Relaxed structures: InBiTe

In InBiTe, every In atom was replaced by Al, Ga or Tl. Each began in the structure of InBiTe, and the atoms and the lattice relaxed within its symmetry.

InBiTe (Pnma), relaxed in PBEsol (VASP):
{"group": "Pnma", "cell": {"a": 17.128, "b": 4.459, "c": 5.219}, "sites": [["Bi", "4c", 0.0317, 0.25, 0.1714], ["In", "4c", 0.1697, 0.25, 0.8512], ["Te", "4c", 0.1697, 0.75, 0.4985]]}

AlBiTe (Pnma), held on the lattice of InBiTe, relaxed in PBEsol (VASP):
{"group": "Pnma", "cell": {"a": 17.127, "b": 4.458, "c": 5.221}, "sites": [["Al", "4c", 0.1719, 0.25, 0.8654], ["Bi", "4c", 0.0362, 0.25, 0.1628], ["Te", "4c", 0.1811, 0.75, 0.555]]}
